Relaxed structures: Ce3TiSb5

In Ce3TiSb5, one Sb atom in 20 (8-fold site) was replaced by As, Pb or Bi. All runs used one cell of 36 atoms, in which the atoms and the lattice relaxed.

Ce3TiSb5 (P63/mcm), spin-polarized, relaxed in PBEsol:
{"group": "P6_3/mcm", "cell": {"a": 9.191, "c": 6.138}, "sites": [["Ce", "6g", 0, 0.3844, 0.25], ["Sb", "4d", "1/3", "2/3", 0], ["Sb", "6g", 0, 0.2584, 0.75], ["Ti", "2b", 0, 0, 0]]}

Ce3TiSb5 (P63/mcm), spin-polarized, relaxed in r2SCAN (doubtful):
{"group": "P6_3/mcm", "cell": {"a": 9.474, "c": 6.267}, "sites": [["Ce", "6g", 0, 0.3829, 0.25], ["Sb", "4d", "1/3", "2/3", 0], ["Sb", "6g", 0, 0.2509, 0.75], ["Ti", "2b", 0, 0, 0]]}

Bi substituting for Sb (8-fold site) in Ce3TiSb5 (P63/mcm), 1 in 20, spin-polarized, relaxed in PBEsol:
{"group": "P312", "cell": {"a": 9.205, "c": 12.298}, "sites": [["Bi", "1c", "1/3", "2/3", 0], ["Ce", "6l", 0.3841, 0.0001, 0.6247], ["Ce", "6l", 0.3854, 0.0043, 0.1265], ["Sb", "1d", "1/3", "2/3", 0.5], ["Sb", "1e", "2/3", "1/3", 0], ["Sb", "1f", "2/3", "1/3", 0.5], ["Sb", "2h", "1/3", "2/3", 0.2516], ["Sb", "2i", "2/3", "1/3", 0.2512], ["Sb", "6l", 0.002, 0.2596, 0.8752], ["Sb", "6l", 0.2582, 0.0001, 0.3752], ["Ti", "1a", 0, 0, 0], ["Ti", "1b", 0, 0, 0.5], ["Ti", "2g", 0, 0, 0.2501]]}
